Relaxed structures: Mg3PtGa3Ge2

In Mg3PtGa3Ge2, every Ga atom was replaced by Al, Si or Zn. Each began in the structure of Mg3PtGa3Ge2, and the atoms and the lattice relaxed within its symmetry.

Mg3PtGa3Ge2 (P-62m), relaxed in r2SCAN-L (VASP):
{"group": "P-62m", "cell": {"a": 6.788, "c": 3.977}, "sites": [["Ga", "3g", 0, 0.2502, 0.5], ["Ge", "2d", "1/3", "2/3", 0.5], ["Mg", "3f", 0, 0.6029, 0], ["Pt", "1a", 0, 0, 0]]}

Mg3PtGa3Ge2 (P-62m), relaxed in r2SCAN+rVV10 (our DFT code):
{"group": "P-62m", "cell": {"a": 6.73, "c": 3.998}, "sites": [["Ga", "3g", 0, 0.2466, 0.5], ["Ge", "2d", "1/3", "2/3", 0.5], ["Mg", "3f", 0, 0.5993, 0], ["Pt", "1a", 0, 0, 0]]}

Mg3PtGa3Ge2 (P-62m), relaxed in HISS (our DFT code):
{"group": "P-62m", "cell": {"a": 6.724, "c": 4.02}, "sites": [["Ga", "3g", 0, 0.2455, 0.5], ["Ge", "2d", "1/3", "2/3", 0.5], ["Mg", "3f", 0, 0.5994, 0], ["Pt", "1a", 0, 0, 0]]}

Mg3PtGa3Ge2 (P-62m), relaxed in optB88-vdW (SIESTA):
{"group": "P-62m", "cell": {"a": 6.911, "c": 4.048}, "sites": [["Ga", "3g", 0, 0.248, 0.5], ["Ge", "2d", "1/3", "2/3", 0.5], ["Mg", "3f", 0, 0.605, 0], ["Pt", "1a", 0, 0, 0]]}

Mg3PtAl3Ge2 (P-62m), relaxed in r2SCAN-L (VASP):
{"group": "P-62m", "cell": {"a": 6.722, "c": 4.004}, "sites": [["Al", "3g", 0, 0.2439, 0.5], ["Ge", "2d", "1/3", "2/3", 0.5], ["Mg", "3f", 0, 0.598, 0], ["Pt", "1a", 0, 0, 0]]}

Mg3PtAl3Ge2 (P-62m), relaxed in r2SCAN+rVV10 (our DFT code):
{"group": "P-62m", "cell": {"a": 6.751, "c": 3.963}, "sites": [["Al", "3g", 0, 0.2446, 0.5], ["Ge", "2d", "1/3", "2/3", 0.5], ["Mg", "3f", 0, 0.5984, 0], ["Pt", "1a", 0, 0, 0]]}

Mg3PtAl3Ge2 (P-62m), relaxed in HISS (our DFT code):
{"group": "P-62m", "cell": {"a": 6.758, "c": 3.959}, "sites": [["Al", "3g", 0, 0.2447, 0.5], ["Ge", "2d", "1/3", "2/3", 0.5], ["Mg", "3f", 0, 0.5995, 0], ["Pt", "1a", 0, 0, 0]]}

Mg3PtSi3Ge2 (P-62m), relaxed in PBEsol (our DFT code):
{"group": "P-62m", "cell": {"a": 6.654, "c": 3.991}, "sites": [["Ge", "2d", "1/3", "2/3", 0.5], ["Mg", "3f", 0, 0.5926, 0], ["Pt", "1a", 0, 0, 0], ["Si", "3g", 0, 0.2377, 0.5]]}

Mg3PtSi3Ge2 (P-62m), relaxed in r2SCAN-L (VASP):
{"group": "P-62m", "cell": {"a": 6.676, "c": 4.005}, "sites": [["Ge", "2d", "1/3", "2/3", 0.5], ["Mg", "3f", 0, 0.5948, 0], ["Pt", "1a", 0, 0, 0], ["Si", "3g", 0, 0.2387, 0.5]]}

Mg3PtSi3Ge2 (P-62m), relaxed in r2SCAN+rVV10 (our DFT code):
{"group": "P-62m", "cell": {"a": 6.639, "c": 3.998}, "sites": [["Ge", "2d", "1/3", "2/3", 0.5], ["Mg", "3f", 0, 0.5926, 0], ["Pt", "1a", 0, 0, 0], ["Si", "3g", 0, 0.237, 0.5]]}

Mg3PtSi3Ge2 (P-62m), relaxed in HISS (our DFT code):
{"group": "P-62m", "cell": {"a": 6.629, "c": 4.0}, "sites": [["Ge", "2d", "1/3", "2/3", 0.5], ["Mg", "3f", 0, 0.593, 0], ["Pt", "1a", 0, 0, 0], ["Si", "3g", 0, 0.2365, 0.5]]}

Mg3PtSi3Ge2 (P-62m), relaxed in HSE06 (our DFT code):
{"group": "P-62m", "cell": {"a": 6.66, "c": 4.011}, "sites": [["Ge", "2d", "1/3", "2/3", 0.5], ["Mg", "3f", 0, 0.5935, 0], ["Pt", "1a", 0, 0, 0], ["Si", "3g", 0, 0.2368, 0.5]]}

Mg3PtZn3Ge2 (P-62m), relaxed in PBEsol (our DFT code):
{"group": "P-62m", "cell": {"a": 6.566, "c": 4.106}, "sites": [["Ge", "2d", "1/3", "2/3", 0.5], ["Mg", "3f", 0, 0.5887, 0], ["Pt", "1a", 0, 0, 0], ["Zn", "3g", 0, 0.2427, 0.5]]}

Mg3PtZn3Ge2 (P-62m), relaxed in LDA (Quantum ESPRESSO):
{"group": "P-62m", "cell": {"a": 6.482, "c": 4.052}, "sites": [["Ge", "2d", "1/3", "2/3", 0.5], ["Mg", "3f", 0, 0.5886, 0], ["Pt", "1a", 0, 0, 0], ["Zn", "3g", 0, 0.2438, 0.5]]}

Mg3PtZn3Ge2 (P-62m), relaxed in r2SCAN-L (VASP):
{"group": "P-62m", "cell": {"a": 6.615, "c": 4.11}, "sites": [["Ge", "2d", "1/3", "2/3", 0.5], ["Mg", "3f", 0, 0.5906, 0], ["Pt", "1a", 0, 0, 0], ["Zn", "3g", 0, 0.2466, 0.5]]}

Mg3PtZn3Ge2 (P-62m), relaxed in r2SCAN+rVV10 (our DFT code):
{"group": "P-62m", "cell": {"a": 6.555, "c": 4.11}, "sites": [["Ge", "2d", "1/3", "2/3", 0.5], ["Mg", "3f", 0, 0.5876, 0], ["Pt", "1a", 0, 0, 0], ["Zn", "3g", 0, 0.2432, 0.5]]}

Mg3PtZn3Ge2 (P-62m), relaxed in HISS (our DFT code):
{"group": "P-62m", "cell": {"a": 6.595, "c": 4.145}, "sites": [["Ge", "2d", "1/3", "2/3", 0.5], ["Mg", "3f", 0, 0.5881, 0], ["Pt", "1a", 0, 0, 0], ["Zn", "3g", 0, 0.2437, 0.5]]}

Mg3PtZn3Ge2 (P-62m), relaxed in HSE06 (our DFT code):
{"group": "P-62m", "cell": {"a": 6.631, "c": 4.143}, "sites": [["Ge", "2d", "1/3", "2/3", 0.5], ["Mg", "3f", 0, 0.59, 0], ["Pt", "1a", 0, 0, 0], ["Zn", "3g", 0, 0.2436, 0.5]]}

Mg3PtZn3Ge2 (P-62m), relaxed in optB88-vdW (SIESTA):
{"group": "P-62m", "cell": {"a": 6.647, "c": 4.124}, "sites": [["Ge", "2d", "1/3", "2/3", 0.5], ["Mg", "3f", 0, 0.593, 0], ["Pt", "1a", 0, 0, 0], ["Zn", "3g", 0, 0.2426, 0.5]]}

Mg3PtSi3Ge2 (P-62m), held on the lattice of Mg3PtGa3Ge2, relaxed in r2SCAN (our DFT code):
{"group": "P-62m", "cell": {"a": 6.754, "c": 4.01}, "sites": [["Ge", "2d", "1/3", "2/3", 0.5], ["Mg", "3f", 0, 0.5964, 0], ["Pt", "1a", 0, 0, 0], ["Si", "3g", 0, 0.2356, 0.5]]}

Mg3PtSi3Ge2 (P-62m), held on the lattice of Mg3PtGa3Ge2, relaxed in PBEsol (our DFT code):
{"group": "P-62m", "cell": {"a": 6.751, "c": 3.998}, "sites": [["Ge", "2d", "1/3", "2/3", 0.5], ["Mg", "3f", 0, 0.5959, 0], ["Pt", "1a", 0, 0, 0], ["Si", "3g", 0, 0.2366, 0.5]]}

Mg3PtSi3Ge2 (P-62m), held on the lattice of Mg3PtGa3Ge2, relaxed in r2SCAN-L (VASP):
{"group": "P-62m", "cell": {"a": 6.787, "c": 3.979}, "sites": [["Ge", "2d", "1/3", "2/3", 0.5], ["Mg", "3f", 0, 0.5977, 0], ["Pt", "1a", 0, 0, 0], ["Si", "3g", 0, 0.2388, 0.5]]}

Mg3PtSi3Ge2 (P-62m), held on the lattice of Mg3PtGa3Ge2, relaxed in r2SCAN+rVV10 (our DFT code):
{"group": "P-62m", "cell": {"a": 6.731, "c": 3.998}, "sites": [["Ge", "2d", "1/3", "2/3", 0.5], ["Mg", "3f", 0, 0.5957, 0], ["Pt", "1a", 0, 0, 0], ["Si", "3g", 0, 0.2363, 0.5]]}

Mg3PtSi3Ge2 (P-62m), held on the lattice of Mg3PtGa3Ge2, relaxed in HISS (our DFT code):
{"group": "P-62m", "cell": {"a": 6.726, "c": 4.017}, "sites": [["Ge", "2d", "1/3", "2/3", 0.5], ["Mg", "3f", 0, 0.596, 0], ["Pt", "1a", 0, 0, 0], ["Si", "3g", 0, 0.2351, 0.5]]}

Mg3PtSi3Ge2 (P-62m), held on the lattice of Mg3PtGa3Ge2, relaxed in HSE06 (our DFT code):
{"group": "P-62m", "cell": {"a": 6.786, "c": 4.003}, "sites": [["Ge", "2d", "1/3", "2/3", 0.5], ["Mg", "3f", 0, 0.5978, 0], ["Pt", "1a", 0, 0, 0], ["Si", "3g", 0, 0.2358, 0.5]]}
